Relaxed structures: CuSnF6

In CuSnF6, one Sn atom in 4 was replaced by Al, In or Pb. All runs used one cell of 32 atoms, in which the atoms and the lattice relaxed.

CuSnF6 (P-1), spin-polarized, relaxed in PBEsol:
{"group": "P-1", "cell": {"a": 5.105, "b": 5.197, "c": 5.41, "alpha": 62.75, "beta": 89.77, "gamma": 62.12}, "sites": [["Cu", "1a", 0, 0, 0], ["F", "2i", 0.1265, 0.1147, 0.2494], ["F", "2i", 0.2461, 0.1246, 0.7563], ["F", "2i", 0.3912, 0.4697, 0.2646], ["Sn", "1f", 0.5, 0, 0.5]]}

Al substituting for Sn in CuSnF6 (P-1), 1 in 4, spin-polarized, relaxed in PBEsol:
32
Lattice="-5.0691 -2.8207 -4.547 -0.1757 6.0611 -4.4134 7.4871 1.6942 -4.5386" pbc="T T T"
F 4.383 4.878 -10.166
F 1.325 3.191 -10.108
Cu -0.242 3.338 -8.926
F -1.688 0.103 -7.997
F 0.85 -1.077 -7.945
F -4.54 1.654 -7.914
F 3.23 3.425 -7.933
F 0.718 4.631 -7.863
F 3.442 -0.049 -7.843
F 0.549 1.761 -7.847
F -1.735 3.54 -7.77
F 5.746 4.566 -7.821
F 3.043 6.18 -7.776
Sn -0.099 0.238 -6.795
Sn 2.342 4.696 -6.704
F -0.801 -1.245 -5.723
F -3.504 0.369 -5.678
F 3.977 1.395 -5.729
F 1.693 3.173 -5.652
F -1.2 4.983 -5.656
F 1.524 0.303 -5.636
F -0.988 1.51 -5.566
F 6.783 3.28 -5.585
F 1.392 6.011 -5.554
F 3.93 4.832 -5.502
Cu 2.485 1.597 -4.573
Cu -2.622 1.62 -4.48
F 0.917 1.744 -3.391
F -2.14 0.056 -3.333
Al -2.535 -1.41 -2.273
Sn -0.088 3.031 -2.207
Cu 0 0 0

In substituting for Sn in CuSnF6 (P-1), 1 in 4, spin-polarized, relaxed in PBEsol:
32
Lattice="-5.1567 -2.8997 -4.6483 -0.1643 6.1302 -4.4653 7.5978 1.7202 -4.6054" pbc="T T T"
F 1.36 3.15 -10.262
F 4.295 4.763 -10.208
Cu -0.187 3.276 -9.135
F 0.837 -1.086 -8.09
F 3.321 0.029 -8.122
F -1.742 0.052 -8.041
F 0.543 1.705 -8.031
F -1.692 3.377 -8.033
F 3.333 3.448 -7.976
F 0.765 4.565 -7.963
F 5.916 4.667 -7.984
F -4.602 1.697 -7.937
F 2.996 6.248 -7.912
Sn -0.104 0.214 -6.914
Sn 2.381 4.737 -6.805
F -0.719 -1.298 -5.807
F 1.512 0.386 -5.756
F 6.879 3.254 -5.782
F -3.639 0.284 -5.735
F -1.056 1.503 -5.743
F 3.969 1.574 -5.686
F 1.734 3.245 -5.688
F 4.019 4.899 -5.678
F -1.044 4.922 -5.597
F 1.44 6.037 -5.629
Cu -2.661 1.615 -4.557
Cu 2.464 1.675 -4.584
F -2.018 0.188 -3.511
F 0.916 1.8 -3.457
In -2.578 -1.45 -2.324
Sn -0.082 3.065 -2.233
Cu 0 0 0

Pb substituting for Sn in CuSnF6 (P-1), 1 in 4, spin-polarized, relaxed in PBEsol:
32
Lattice="-5.1781 -2.8258 -4.662 -0.2529 6.3843 -4.636 7.5996 1.7785 -4.6494" pbc="T T T"
F 1.305 3.42 -10.432
F 4.209 5.138 -10.443
Cu -0.251 3.526 -9.32
F 0.835 -0.923 -8.176
F 3.267 0.208 -8.199
F -1.8 3.614 -8.239
F 3.324 3.703 -8.156
F -1.808 0.176 -8.093
F 0.421 1.856 -8.09
F 0.684 4.748 -8.128
F 5.857 4.797 -8.145
F 2.859 6.484 -8.079
F -4.718 1.892 -8.043
Sn -0.143 0.358 -6.978
Sn 2.312 4.979 -6.969
F -0.69 -1.147 -5.868
F 6.886 3.445 -5.904
F 1.747 3.481 -5.857
F 3.976 5.161 -5.855
F -3.688 0.54 -5.802
F 1.485 0.589 -5.819
F -1.156 1.634 -5.792
F 1.334 6.26 -5.772
F 3.969 1.723 -5.708
F -1.099 5.129 -5.749
Cu -2.715 1.779 -4.649
Cu 2.42 1.811 -4.627
F -2.041 0.199 -3.504
F 0.864 1.917 -3.516
Pb -2.589 -1.413 -2.331
Sn -0.126 3.192 -2.318
Cu 0 0 0
